Relaxed structures: NaTaS3

The crystal structure of NaTaS3 at 2 GPa was changed from R3m to C2/m or Cc. The composition was held, and the atoms and the lattice relaxed at 2 GPa within each structure's symmetry.

NaTaS3 (R3m), at 2 GPa, relaxed in r2SCAN (VASP):
{"group": "R3m", "cell": {"a": 6.749, "c": 8.455}, "sites": [["Na", "3a", 0, 0, 0.5091], ["S", "9b", 0.0131, 0.5066, 0.472], ["Ta", "3a", 0, 0, 0.0184]]}

NaTaS3 (C2/m), at 2 GPa, relaxed in r2SCAN (VASP):
{"group": "C2/m", "cell": {"a": 6.243, "b": 10.707, "c": 6.661, "beta": 106.52}, "sites": [["Na", "4h", 0, 0.3438, 0.5], ["S", "4i", 0.198, 0, 0.2255], ["S", "8j", 0.243, 0.3238, 0.215], ["Ta", "4g", 0, 0.1669, 0]]}

NaTaS3 (C2/m), at 2 GPa, relaxed in PBEsol (Quantum ESPRESSO):
{"group": "C2/m", "cell": {"a": 6.184, "b": 10.46, "c": 6.679, "beta": 106.54}, "sites": [["Na", "4h", 0, 0.3379, 0.5], ["S", "4i", 0.2026, 0, 0.2258], ["S", "8j", 0.239, 0.3303, 0.211], ["Ta", "4g", 0, 0.1678, 0]]}

NaTaS3 (Cc), at 2 GPa, relaxed in r2SCAN (VASP):
{"group": "Cc", "cell": {"a": 12.281, "b": 6.272, "c": 6.266, "beta": 120.26}, "sites": [["Na", "4a", 0.4985, 0.249, 0.2398], ["S", "4a", 0.0011, 0.2265, 0.2395], ["S", "4a", 0.2347, 0.4138, 0.8079], ["S", "4a", 0.252, 0.0836, 0.1552], ["Ta", "4a", 0.2923, 0.255, 0.5276]]}

NaTaS3 (Cc), at 2 GPa, relaxed in PBEsol (Quantum ESPRESSO):
{"group": "Cc", "cell": {"a": 11.93, "b": 6.253, "c": 6.238, "beta": 121.49}, "sites": [["Na", "4a", 0.4956, 0.248, 0.2332], ["S", "4a", 0.0076, 0.26, 0.2454], ["S", "4a", 0.2401, 0.0911, 0.1369], ["S", "4a", 0.2475, 0.412, 0.8246], ["Ta", "4a", 0.2879, 0.2469, 0.5299]]}
